Relaxed structures: CdSn3S4

In CdSn3S4, every Cd atom was replaced by Zn or Hg. Each began in the structure of CdSn3S4, and the atoms and the lattice relaxed within its symmetry.

ZnSn3S4 (R-3m), unstable to distortion according to a learned potential, relaxed in PBE (Quantum ESPRESSO):
{"group": "R-3m", "cell": {"a": 4.004, "c": 39.36}, "sites": [["S", "6c", 0, 0, 0.1224], ["S", "6c", 0, 0, 0.367], ["Sn", "3b", 0, 0, 0.5], ["Sn", "6c", 0, 0, 0.255], ["Zn", "3a", 0, 0, 0]]}

HgSn3S4 (R-3m), unstable to distortion according to a learned potential, relaxed in r2SCAN (VASP):
{"group": "R-3m", "cell": {"a": 4.08, "c": 39.128}, "sites": [["Hg", "3a", 0, 0, 0], ["S", "6c", 0, 0, 0.1241], ["S", "6c", 0, 0, 0.3734], ["Sn", "3b", 0, 0, 0.5], ["Sn", "6c", 0, 0, 0.2525]]}

ZnSn3S4 (R-3m), held on the lattice of CdSn3S4, relaxed in PBE (Quantum ESPRESSO):
{"group": "R-3m", "cell": {"a": 4.084, "c": 39.704}, "sites": [["S", "6c", 0, 0, 0.1225], ["S", "6c", 0, 0, 0.3672], ["Sn", "3b", 0, 0, 0.5], ["Sn", "6c", 0, 0, 0.2549], ["Zn", "3a", 0, 0, 0]]}
